ZrMnO4 (P21/c)

This crystal was built from TiMnO4 (P21/c) by replacing Ti by Zr.

How was it computed?
VASP relaxed the cell in r2SCAN, with PBE PAW potentials (O, Mn_pv, Zr_sv), a 520 eV cutoff, Gaussian smearing of 0.02 eV. That geometry also served for the hybrid HSE06 (VASP). A copy was also relaxed with PBEsol (VASP).

Computing times, on virtual CPUs of a shared Intel Xeon server
Method | k-points | One run
r2SCAN (VASP) | 5×6×5 | not given
PBEsol (VASP) | 5×6×5 | not given
LMBJ (VASP) | 5×6×5 | not given
HSE06 (VASP) | 3×3×3 | not given
PBEsol+DMFT (w2dynamics) | 8×6×6 | 14 min on 8 CPUs
One run is the wall time to compute the 12-atom cell from scratch, at fixed geometry with those k-points, plus any analysis of its bands, orbitals and charges, which differs between methods. DMFT's k-points and times are for primitive cells, which can have fewer atoms, and one run covers its bands and all the iterations of its loop.

The formation energy's elemental references include antiferromagnetic fcc Mn. Bulk ZrMnO4 was computed with one antiparallel order, which can lower its symmetry. At its relaxed geometry under PBEsol, the parallel order ends about 20 meV per magnetic atom higher, and no other order was tried.

What does the calculation predict?
Method | Band gap (eV) | Formation energy (eV/atom) | Volume per atom (Å³) | Harmonic-mean hole mass (m_e)
r2SCAN | 1.32 | −2.816 | 10.96 | 2.54
HSE06 | 2.32 | n/a | n/a | n/a
PBEsol | 0.75 | −2.561 | 10.82 | 2.33

In r2SCAN the gap is nearly direct; the valence edge is mainly O p; the conduction edge is mainly Mn d. Dynamical mean-field theory (PBEsol+DMFT in w2dynamics; U = 6.8 eV and J = 0.76 eV on Mn d; a static U of 8 eV on O p) describes the paramagnet at 600 K. Such results depend on U and J, and a gap is typically 0.6 eV off. The paramagnet is an insulator, whose states are 56% Mn d just below the gap and 73% just above. It has a gap of about 1.9 eV and unscreened d moments of up to 3.0 μB.

What is known of its stability?
At 0 K, the machine-learned potential MACE-MPA-0 finds no imaginary vibration in a supercell of 24 atoms.

Where are the atoms?
The crystal is monoclinic (P21/c). Its primitive cell in extended XYZ format, in Å:
12
Lattice="-5.5032 0 0.1182 0 -4.6739 0 2.1454 0 5.0673" pbc="T T T"
O -0.036 -0.985 1.673
O -3.322 -3.689 3.512
O -4.395 -3.322 0.979
O 1.037 -1.352 4.207
O -0.481 -3.113 3.21
O -2.877 -1.561 1.976
O -1.804 -0.776 4.509
O -1.553 -3.898 0.676
Zr -1.679 0 2.593
Zr -2.752 -2.337 0.059
Mn 0 0 0
Mn 1.073 -2.337 2.534

Zr has 6 O at 2.06 to 2.13 Å; Mn has 6 O at 1.86 to 1.95 Å.